Relaxed structures: Sr3AuIn3Ge2

One point defect at a time was put into Sr3AuIn3Ge2: Ge vacancy; In-on-Ge antisite; Sr vacancy. The perfect cell has 27 atoms. Its lattice was held, and the atoms relaxed.

Sr3AuIn3Ge2 (P31m), relaxed in PBEsol:
{"group": "P31m", "cell": {"a": 7.533, "c": 4.628}, "sites": [["Au", "1a", 0, 0, 0.9998], ["Ge", "2b", "1/3", "2/3", 0.5], ["In", "3c", 0, 0.7558, 0.5], ["Sr", "3c", 0, 0.4183, 0.0001]]}

A neutral Ge vacancy in Sr3AuIn3Ge2 (P31m), 27-atom cell, relaxed in PBEsol:
{"group": "R3", "cell": {"a": 13.048, "c": 13.884}, "sites": [["Au", "9b", 0, 0.3354, 0.6668], ["Ge", "3a", 0, 0, 0.1742], ["Ge", "3a", 0, 0, 0.826], ["Ge", "9b", 0.004, 0.6753, 0.8333], ["In", "9b", 0.0772, 0.2483, 0.8318], ["In", "9b", 0.0781, 0.491, 0.1663], ["In", "9b", 0.082, 0.2488, 0.1689], ["Sr", "9b", 0.1912, 0.7221, 0.0052], ["Sr", "9b", 0.1921, 0.7207, 0.3271], ["Sr", "9b", 0.1923, 0.1373, 0.0006]]}

A neutral In-on-Ge antisite in Sr3AuIn3Ge2 (P31m), 27-atom cell, relaxed in PBEsol:
{"group": "R3", "cell": {"a": 13.048, "c": 13.884}, "sites": [["Au", "9b", 0.0005, 0.332, 0.0001], ["Ge", "3a", 0, 0, 0.1667], ["Ge", "3a", 0, 0, 0.8333], ["Ge", "9b", 0.0001, 0.6661, 0.1666], ["In", "3a", 0, 0, 0.4999], ["In", "9b", 0.0794, 0.2507, 0.833], ["In", "9b", 0.0795, 0.495, 0.1672], ["In", "9b", 0.0813, 0.4962, 0.8334], ["Sr", "9b", 0.1912, 0.7222, 0.9964], ["Sr", "9b", 0.1915, 0.7222, 0.3366], ["Sr", "9b", 0.1933, 0.1392, 0.0002]]}

A neutral Sr vacancy in Sr3AuIn3Ge2 (P31m), 27-atom cell, relaxed in PBEsol:
26
Lattice="-3.7666 -6.524 4.6281 7.5333 0 4.6281 -3.7666 6.524 4.6281" pbc="T T T"
In -0.994 1.722 2.146
In -0.919 -1.568 2.306
In 1.818 0.012 2.306
Sr -2.221 -3.766 4.617
Sr 1.579 -2.735 4.615
Sr -3.176 -0.053 4.639
Au 0.008 -0.014 4.615
Sr 4.373 0.041 4.617
Sr 1.634 2.724 4.639
Sr -2.178 3.772 4.631
Ge -0.014 -4.344 6.918
Ge 3.769 -2.16 6.918
In -0.903 1.564 6.92
Ge -3.774 2.16 6.942
Ge 0.016 4.348 6.942
Ge -3.739 -2.172 6.969
In -0.872 -1.633 6.999
In 1.85 -0.061 6.999
Ge 3.751 2.152 6.969
In 2.777 -4.809 7.127
Sr -3.148 0.006 9.264
Au 0.024 -0.042 9.269
Sr 1.569 2.729 9.264
In -0.864 -1.606 11.525
In 1.823 -0.054 11.525
Au 0.003 -0.006 13.876
